Relaxed structures: SrRh2

In SrRh2, every Sr atom was replaced by Ba or La. Each began in the structure of SrRh2, and the atoms and the lattice relaxed within its symmetry.

SrRh2 (Fd-3m), relaxed in PBE (Quantum ESPRESSO):
{"group": "Fd-3m", "origin": 2, "cell": {"a": 7.754}, "sites": [["Rh", "16d", 0, 0, 0.5], ["Sr", "8a", 0.125, 0.125, 0.125]]}

SrRh2 (Fd-3m), relaxed in r2SCAN+SOC (our DFT code):
{"group": "Fd-3m", "origin": 2, "cell": {"a": 7.692}, "sites": [["Rh", "16d", 0, 0, 0.5], ["Sr", "8a", 0.125, 0.125, 0.125]]}

BaRh2 (Fd-3m), relaxed in PBE (Quantum ESPRESSO):
{"group": "Fd-3m", "origin": 2, "cell": {"a": 7.932}, "sites": [["Ba", "8a", 0.125, 0.125, 0.125], ["Rh", "16d", 0, 0, 0.5]]}

BaRh2 (Fd-3m), relaxed in r2SCAN+SOC (our DFT code):
{"group": "Fd-3m", "origin": 2, "cell": {"a": 7.861}, "sites": [["Ba", "8a", 0.125, 0.125, 0.125], ["Rh", "16d", 0, 0, 0.5]]}

LaRh2 (Fd-3m), relaxed in r2SCAN+SOC (our DFT code):
{"group": "Fd-3m", "origin": 2, "cell": {"a": 7.653}, "sites": [["La", "8a", 0.125, 0.125, 0.125], ["Rh", "16d", 0, 0, 0.5]]}

BaRh2 (Fd-3m), held on the lattice of SrRh2, relaxed in r2SCAN (our DFT code):
{"group": "Fd-3m", "origin": 2, "cell": {"a": 7.69}, "sites": [["Ba", "8a", 0.125, 0.125, 0.125], ["Rh", "16d", 0, 0, 0.5]]}

BaRh2 (Fd-3m), held on the lattice of SrRh2, relaxed in PBE (Quantum ESPRESSO):
{"group": "Fd-3m", "origin": 2, "cell": {"a": 7.754}, "sites": [["Ba", "8a", 0.125, 0.125, 0.125], ["Rh", "16d", 0, 0, 0.5]]}

BaRh2 (Fd-3m), held on the lattice of SrRh2, relaxed in r2SCAN+SOC (our DFT code):
{"group": "Fd-3m", "origin": 2, "cell": {"a": 7.692}, "sites": [["Ba", "8a", 0.125, 0.125, 0.125], ["Rh", "16d", 0, 0, 0.5]]}
